Computed properties of Au3InBiSb (Amm2)

This crystal was built from Au3InBi2 (Cmcm) by replacing 50% of the Bi by Sb in an ordered pattern.

How was it computed?
The geometry is from r2SCAN (VASP, 450 eV cutoff) under symmetry constraints. Values from PBEsol (VASP) and the machine-learned potential PET-OMat-S follow a separate relaxation.

Computing times, on virtual CPUs of a shared Intel Xeon server
Method | k-points | One run
r2SCAN (VASP) | 5×5×6 | not given
r2SCAN (GPAW) | 5×5×6 | 16 min on 8 CPUs
PBEsol (VASP) | 5×5×6 | not given
rSCAN (VASP) | 5×5×6 | not given
HSE06 (VASP) | 6×6×6 | not given
PET-OMat-S | n/a | under 1 s on 1 CPU
One run is the wall time to compute the 12-atom cell from scratch, at fixed geometry with those k-points, plus any analysis of its bands, orbitals and charges, which differs between methods. HSE06 (VASP) takes its exact exchange from every second k-point along each axis.

The density of states is a broadened average over interpolated bands, and can be 20% or more from the value at the Fermi level itself. The k-mesh alone can make changes of about 3% in the density of states, so its trend here is hardly resolved.

What does the calculation predict?
Method | Formation energy (eV/atom) | Volume per atom (Å³) | Bulk modulus (GPa) | Density of states within 0.4 eV of E_F (states/eV per atom)
r2SCAN | −0.107 | 24.01 | n/a | 0.35
PBEsol | −0.120 | 23.40 | n/a | 0.36
PET-OMat-S | −0.115 | 24.70 | 69 | n/a

It has no band gap in r2SCAN. It has none in HSE06 either.

What is known of its stability?
At 0 K, PET-OMat-S finds no imaginary vibration in a supercell of 24 atoms.

Where are the atoms?
The crystal is orthorhombic (Amm2). Its primitive cell in POSCAR format:
Au3InBiSb
1.0
6.719 -3.8375 0
6.719 3.8375 0
0 0 5.5868
In Au Bi Sb
2 6 2 2
Direct
0.6656 0.3344 0.25
0.3261 0.6739 0.75
0.989 0.011 0.9973
0.989 0.011 0.5027
0.3466 0.3344 0.9975
0.6656 0.6534 0.9975
0.6656 0.6534 0.5025
0.3466 0.3344 0.5025
0.3344 0.9947 0.25
0.0053 0.6656 0.25
0.6649 0.9985 0.75
0.0015 0.3351 0.75